Orthorhombic CuInSn2O6 from first principles

The starting structure is that of PbZrO3 (Amm2), with Pb replaced by equal parts of Cu and In and Zr replaced by Sn in one ordered arrangement.

Method
r2SCAN: meta-GGA DFT (VASP), gave the structure
PBEsol: plane-wave DFT (VASP), relaxed for itself
SevenNet-0: machine-learned potential, relaxed for itself

Computing times, on virtual CPUs of a shared Intel Xeon server
Method | k-points | One run
r2SCAN (VASP) | 4×8×8 | not given
r2SCAN (GPAW) | 4×8×8 | 9.6 min on 8 CPUs
PBEsol (VASP) | 4×8×8 | not given
TPSS (VASP) | 4×8×8 | not given
HSE03 (VASP) | 2×4×4 | not given
SevenNet-0 | n/a | under 1 s on 1 CPU
One run is the wall time to compute the 10-atom cell from scratch, at fixed geometry with those k-points, plus any analysis of its bands, orbitals and charges, which differs between methods.

A machine-learned potential finds that this structure, once disturbed, distorts and gains at least 298 meV per atom. The density of states is a broadened average over interpolated bands, and can be 20% or more from the value at the Fermi level itself. The spins were started parallel, and another order may lie lower.

Properties
Property | Method and value
Formation energy (eV/atom) | r2SCAN gives −1.237, PBEsol gives −1.107, SevenNet-0 gives −1.112
Spin moment per atom (μB) | r2SCAN gives 0.01, PBEsol gives 0.02
Volume per atom (Å³) | r2SCAN gives 13.41, PBEsol gives 13.54, SevenNet-0 gives 13.73
Density of states at E_F (states/eV per atom) | r2SCAN gives 0.27, PBEsol gives 0.32

It has no band gap in r2SCAN, and the states at the Fermi level are mainly Cu d.

Stability
At 0 K, SevenNet-0 finds it unstable, with imaginary vibration at the zone centre (down to 86i cm⁻¹).

Structure
Orthorhombic, Amm2 (No. 38), with a = 7.962 Å, b = 5.640 Å, c = 5.974 Å
O 8f (0.276, 0.277, 0.312), 2a (0, 0, 0.563), 2b (1/2, 0, 0.550)
Cu 2a (0, 0, 0.900)
In 2b (1/2, 0, 0.909)
Sn 4c (0.248, 0, 0.522)